Relaxed structures: CdZnTe2

In CdZnTe2, every Cd atom was replaced by Mg or Hg. Each began in the structure of CdZnTe2, and the atoms and the lattice relaxed within its symmetry.

HgZnTe2 (R3m), relaxed in PBEsol (VASP):
{"group": "R3m", "cell": {"a": 4.447, "c": 21.848}, "sites": [["Hg", "3a", 0, 0, 0.4981], ["Te", "3a", 0, 0, 0.3701], ["Te", "3a", 0, 0, 0.8808], ["Zn", "3a", 0, 0, 0.001]]}

HgZnTe2 (R3m), held on the lattice of CdZnTe2, relaxed in PBEsol (VASP):
{"group": "R3m", "cell": {"a": 4.433, "c": 21.869}, "sites": [["Hg", "3a", 0, 0, 0.5021], ["Te", "3a", 0, 0, 0.119], ["Te", "3a", 0, 0, 0.6298], ["Zn", "3a", 0, 0, 0.999]]}

HgZnTe2 (R3m), held on the lattice of CdZnTe2, relaxed in PBE (GPAW):
{"group": "R3m", "cell": {"a": 4.508, "c": 22.205}, "sites": [["Hg", "3a", 0, 0, 0.502], ["Te", "3a", 0, 0, 0.1189], ["Te", "3a", 0, 0, 0.6299], ["Zn", "3a", 0, 0, 0.9992]]}
